Relaxed structures: TiSi

In TiSi, one Si atom in 16 was replaced by Al or Bi. All runs used one cell of 32 atoms, in which the atoms and the lattice relaxed.

Al substituting for Si in TiSi (Pnma), 1 in 16, relaxed in PBE (VASP):
32
Lattice="-6.5456 0 -5.0222 6.5478 0 -5.0251 0.0011 -7.3128 -5.0236" pbc="T T T"
Si 0.329 -6.399 -11.811
Si -2.997 -6.399 -10.786
Al 3.577 -6.399 -10.821
Ti -1.153 -4.582 -10.693
Ti -5.395 -6.399 -9.397
Ti 1.138 -6.399 -9.374
Ti 1.153 -2.736 -9.399
Si -3.561 -4.573 -9.32
Si 2.993 -4.57 -9.32
Ti -2.085 -6.399 -8.255
Si -0.282 -4.562 -8.264
Si 6.257 -4.576 -8.256
Si -0.289 -0.909 -8.254
Ti 4.43 -6.399 -8.155
Ti -2.119 -2.748 -8.178
Ti 4.427 -2.737 -8.179
Ti 2.11 -4.575 -6.887
Ti -4.443 -4.524 -6.905
Ti 2.103 -0.961 -6.906
Ti -4.436 -0.909 -6.886
Si 0.254 -6.399 -6.791
Si -6.259 -2.746 -6.8
Si 0.288 -2.739 -6.801
Si -2.988 -2.735 -5.752
Si 3.559 -2.75 -5.754
Ti -1.123 -4.521 -5.656
Ti 5.424 -0.964 -5.657
Ti -1.154 -0.903 -5.67
Ti 1.152 -2.749 -4.375
Si -3.562 -0.911 -4.296
Si 2.992 -0.915 -4.297
Si -0.283 -0.923 -3.24

Bi substituting for Si in TiSi (Pnma), 1 in 16, relaxed in PBE (VASP):
32
Lattice="-6.5869 0 -5.0453 6.5956 0 -5.0567 0.0043 -7.3906 -5.051" pbc="T T T"
Si 0.315 -6.467 -11.892
Bi 3.673 -6.467 -10.98
Si -3.017 -6.467 -10.858
Ti -1.152 -4.629 -10.755
Ti 1.141 -2.73 -9.466
Ti -5.431 -6.467 -9.445
Ti 1.157 -6.467 -9.433
Si -3.581 -4.629 -9.357
Si 2.954 -4.516 -9.262
Ti -2.004 -6.467 -8.436
Si -0.251 -4.604 -8.314
Si 6.284 -4.631 -8.3
Si -0.307 -0.912 -8.294
Ti 4.453 -6.467 -8.191
Ti -2.118 -2.796 -8.214
Ti 4.473 -2.747 -8.22
Ti -4.523 -4.508 -6.954
Ti 2.068 -1.035 -6.959
Ti 2.113 -4.611 -6.884
Si -6.309 -2.782 -6.856
Si 0.283 -2.761 -6.862
Ti -4.478 -0.932 -6.878
Si 0.296 -6.467 -6.842
Si -3 -2.759 -5.771
Si 3.592 -2.784 -5.776
Ti -1.054 -4.496 -5.672
Ti 5.537 -1.047 -5.677
Ti -1.156 -0.914 -5.704
Ti 1.137 -2.813 -4.415
Si -3.585 -0.914 -4.306
Si 2.95 -1.027 -4.211
Si -0.256 -0.939 -3.263
